Relaxed structures: ZrO2

Films of ZrO2 with (100) faces were cut to different thicknesses. Each has the bulk's composition, and bare surfaces. The in-plane lattice was held at the bulk's, and all atoms relaxed.

The (100) surface of ZrO2 (P42/nmc), 9.0 Å film, relaxed in PBE (VASP):
15
Lattice="3.6228 0 0 0 5.2802 0 0 0 20.2219" pbc="T T F"
O 1.811 4.048 6.414
O 1.811 1.261 6.481
Zr 0 5.18 6.725
Zr 1.811 2.589 8.059
O 0 1.199 8.286
O 0 3.8 8.258
Zr 0 0.19 10.111
O 1.811 1.919 10.111
O 1.811 4.582 10.111
O 0 1.199 11.936
O 0 3.8 11.964
Zr 1.811 2.589 12.163
Zr 0 5.18 13.497
O 1.811 1.261 13.74
O 1.811 4.048 13.808
